Relaxed structures: VMo8

Films of VMo8 were cut with (100) or (110) faces. Each has the bulk's composition, and bare surfaces. The in-plane lattice was held at the bulk's, and all atoms relaxed.

The (100) surface of VMo8 (I4/mmm), 9.3 Å film, relaxed in r2SCAN:
18
Lattice="9.3926 0 0 0 3.1337 0 0 0 20.7994" pbc="T T F"
Mo 3.481 0 6.597
Mo 5.911 0 6.597
Mo 0 0 6.65
Mo 1.579 1.567 7.973
Mo 7.814 1.567 7.973
V 4.696 1.567 8.189
Mo 0 0 9.596
Mo 3.136 0 9.634
Mo 6.257 0 9.634
Mo 1.56 1.567 11.165
Mo 4.696 1.567 11.203
Mo 7.832 1.567 11.165
V 0 0 12.61
Mo 3.118 0 12.826
Mo 6.275 0 12.826
Mo 4.696 1.567 14.149
Mo 1.215 1.567 14.202
Mo 8.177 1.567 14.202

The (100) surface of VMo8 (I4/mmm), 9.3 Å film, relaxed in PBEsol:
18
Lattice="9.3279 0 0 0 3.1142 0 0 0 20.7994" pbc="T T F"
Mo 3.438 0 6.634
Mo 5.89 0 6.634
Mo 0 0 6.666
Mo 1.579 1.557 7.987
Mo 7.749 1.557 7.987
V 4.664 1.557 8.217
Mo 0 0 9.584
Mo 3.112 0 9.636
Mo 6.216 0 9.636
Mo 1.552 1.557 11.163
Mo 4.664 1.557 11.215
Mo 7.776 1.557 11.163
V 0 0 12.583
Mo 3.085 0 12.812
Mo 6.243 0 12.812
Mo 4.664 1.557 14.133
Mo 1.226 1.557 14.166
Mo 8.102 1.557 14.166

The (100) surface of VMo8 (I4/mmm), 9.3 Å film, relaxed in r2SCAN+SOC:
18
Lattice="9.3945 0 0 0 3.1335 0 0 0 20.7994" pbc="T T F"
Mo 0 0 6.649
Mo 3.479 0 6.599
Mo 5.916 0 6.599
Mo 1.579 1.567 7.973
Mo 7.815 1.567 7.973
V 4.697 1.567 8.188
Mo 0 0 9.595
Mo 3.136 0 9.635
Mo 6.258 0 9.635
Mo 1.561 1.567 11.165
Mo 4.697 1.567 11.204
Mo 7.834 1.567 11.165
V 0 0 12.611
Mo 3.118 0 12.827
Mo 6.277 0 12.827
Mo 1.218 1.567 14.2
Mo 4.697 1.567 14.151
Mo 8.176 1.567 14.2

The (110) surface of VMo8 (I4/mmm), 13.2 Å film, relaxed in r2SCAN:
18
Lattice="3.1337 0 0 -1.5669 6.6416 0 0 0 23.9745" pbc="T T F"
Mo 0 0 6.564
Mo 1.567 2.183 6.551
Mo 0 4.458 6.551
Mo 0 2.197 8.648
Mo 1.567 4.445 8.648
V 1.567 0 8.663
Mo 0 0 10.857
Mo 1.567 2.206 10.871
Mo 0 4.436 10.871
Mo 1.567 0 13.117
Mo 0 2.206 13.103
Mo 1.567 4.436 13.103
V 0 0 15.312
Mo 1.567 2.197 15.326
Mo 0 4.445 15.326
Mo 1.567 0 17.411
Mo 0 2.183 17.423
Mo 1.567 4.458 17.423

The (110) surface of VMo8 (I4/mmm), 13.2 Å film, relaxed in PBEsol:
18
Lattice="3.1142 0 0 -1.5571 6.5958 0 0 0 23.9745" pbc="T T F"
Mo 0 0 6.609
Mo 1.557 2.173 6.588
Mo 0 4.423 6.588
V 1.557 0 8.684
Mo 0 2.182 8.675
Mo 1.557 4.414 8.675
Mo 0 0 10.864
Mo 1.557 2.19 10.879
Mo 0 4.406 10.879
Mo 1.557 0 13.11
Mo 0 2.19 13.096
Mo 1.557 4.406 13.096
V 0 0 15.29
Mo 1.557 2.182 15.3
Mo 0 4.414 15.3
Mo 1.557 0 17.366
Mo 0 2.173 17.387
Mo 1.557 4.423 17.387

The (110) surface of VMo8 (I4/mmm), 13.2 Å film, relaxed in r2SCAN+SOC:
18
Lattice="3.1335 0 0 -1.5668 6.6429 0 0 0 23.9745" pbc="T T F"
Mo 0 0 6.562
Mo 1.567 2.183 6.551
Mo 0 4.46 6.551
Mo 0 2.198 8.648
Mo 1.567 4.445 8.648
V 1.567 0 8.662
Mo 0 0 10.858
Mo 1.567 2.206 10.871
Mo 0 4.437 10.871
Mo 1.567 0 13.117
Mo 0 2.206 13.103
Mo 1.567 4.437 13.103
V 0 0 15.312
Mo 1.567 2.198 15.326
Mo 0 4.445 15.326
Mo 1.567 0 17.412
Mo 0 2.183 17.424
Mo 1.567 4.46 17.424
